Relaxed structures: Nb3Rh

One point defect at a time was put into Nb3Rh: Nb vacancy; Rh vacancy. The perfect cell has 32 atoms. Its lattice was held, and the atoms relaxed.

A neutral Nb vacancy in Nb3Rh (Pm-3n), 32-atom cell, relaxed in PBEsol (GPAW):
{"group": "I-4m2", "cell": {"a": 10.212, "c": 10.212}, "sites": [["Nb", "2a", 0, 0, 0], ["Nb", "2b", 0, 0, 0.5], ["Nb", "2d", 0, 0.5, 0.75], ["Nb", "4e", 0, 0, 0.2494], ["Nb", "4f", 0, 0.5, 0.0165], ["Nb", "16j", 0.1248, 0.2514, 0.1276], ["Nb", "16j", 0.1252, 0.2534, 0.6258], ["Rh", "8i", 0, 0.247, 0.3767], ["Rh", "8i", 0, 0.2501, 0.8771]]}

A neutral Rh vacancy in Nb3Rh (Pm-3n), 32-atom cell, relaxed in PBEsol (GPAW):
{"group": "Im-3", "cell": {"a": 10.212}, "sites": [["Nb", "24g", 0, 0.1255, 0.2493], ["Nb", "24g", 0, 0.375, 0.2516], ["Rh", "6b", 0, 0, 0.5], ["Rh", "8c", 0.25, 0.25, 0.25]]}
